Relaxed structures: MgCN2

Shear strain was applied to MgCN2 between [1-100] and [11-20]. The strain is the decrease of the right angle between them, in hundredths of a radian. Indices refer to the conventional cell of the ordered crystal (P63/mmc). Only the atoms relaxed in the strained cells.

MgCN2 (P63/mmc), +0.75% shear strain between [1-100] and [11-20], relaxed in r2SCAN (VASP):
{"group": "P2_1/m", "cell": {"a": 3.243, "b": 9.422, "c": 3.254, "beta": 119.68}, "sites": [["C", "2e", 0.3333, 0.75, 0.6666], ["Mg", "2a", 0, 0, 0], ["N", "4f", 0.3333, 0.6199, 0.6664]]}

MgCN2 (P63/mmc), +0.75% shear strain between [1-100] and [11-20], relaxed in PBEsol (VASP):
{"group": "P2_1/m", "cell": {"a": 3.243, "b": 9.44, "c": 3.253, "beta": 119.68}, "sites": [["C", "2e", 0.3333, 0.75, 0.6665], ["Mg", "2a", 0, 0, 0], ["N", "4f", 0.3334, 0.6196, 0.6663]]}

MgCN2 (P63/mmc), +1.5% shear strain between [1-100] and [11-20], relaxed in r2SCAN (VASP):
{"group": "P2_1/m", "cell": {"a": 3.233, "b": 9.422, "c": 3.254, "beta": 119.35}, "sites": [["C", "2e", 0.3334, 0.75, 0.6665], ["Mg", "2a", 0, 0, 0], ["N", "4f", 0.3334, 0.6199, 0.6662]]}

MgCN2 (P63/mmc), +1.5% shear strain between [1-100] and [11-20], relaxed in PBEsol (VASP):
{"group": "P2_1/m", "cell": {"a": 3.232, "b": 9.44, "c": 3.253, "beta": 119.35}, "sites": [["C", "2e", 0.3334, 0.75, 0.6664], ["Mg", "2a", 0, 0, 0], ["N", "4f", 0.3334, 0.6196, 0.666]]}

MgCN2 (P63/mmc), +2.25% shear strain between [1-100] and [11-20], relaxed in r2SCAN (VASP):
{"group": "P2_1/m", "cell": {"a": 3.222, "b": 9.422, "c": 3.254, "beta": 119.03}, "sites": [["C", "2e", 0.3335, 0.75, 0.6665], ["Mg", "2a", 0, 0, 0], ["N", "4f", 0.3335, 0.6199, 0.666]]}

MgCN2 (P63/mmc), +2.25% shear strain between [1-100] and [11-20], relaxed in PBEsol (VASP):
{"group": "P2_1/m", "cell": {"a": 3.222, "b": 9.44, "c": 3.254, "beta": 119.03}, "sites": [["C", "2e", 0.3335, 0.75, 0.6662], ["Mg", "2a", 0, 0, 0], ["N", "4f", 0.3335, 0.6196, 0.6658]]}
